Computed properties of LaRu2Ge (Cmcm)

LaRu2Ge was derived from LaRu2Si (Cmcm) by replacing Si by Ge.

PBEsol: plane-wave DFT (GPAW), gave the structure
PET-MAD-S 1.6: machine-learned potential, relaxed for itself
r2SCAN: meta-GGA DFT (VASP), relaxed for itself

Computing times, on virtual CPUs of a shared AMD EPYC server
Method | k-points | One run
PBEsol (GPAW) | 8×8×8 | 29 min on 8 CPUs
r2SCAN (VASP) | 8×8×8 | not given
OFR2 (VASP) | 8×8×8 | not given
PET-MAD-S 1.6 | n/a | under 1 s on 1 CPU
One run is the wall time to compute the 8-atom cell from scratch, at fixed geometry with those k-points, plus any analysis of its bands, orbitals and charges, which differs between methods.

The density of states is a broadened average over interpolated bands, and can be 20% or more from the value at the Fermi level itself.

{"space_group": "Cmcm (No. 63)", "abc_angstrom": [4.331, 16.589, 4.292], "angles": [90, 90, 90], "sites": [["Ge", "4c", 0, 0.6791, 0.25], ["Ru", "4c", 0, 0.5275, 0.25], ["Ru", "4c", 0, 0.2503, 0.25], ["La", "4c", 0, 0.1055, 0.75]]}

Method | Formation energy (eV/atom) | Volume per atom (Å³) | Bulk modulus (GPa) | Density of states at E_F (states/eV per atom)
PBEsol | −0.417 | 19.27 | n/a | 0.69
PET-MAD-S 1.6 | −0.498 | 19.82 | 119 | n/a
r2SCAN | −0.511 | 19.78 | n/a | 0.61

It has no band gap in PBEsol, and the states at the Fermi level are mainly Ru d.

At 0 K, PET-MAD-S 1.6 finds no imaginary vibration in a supercell of 32 atoms.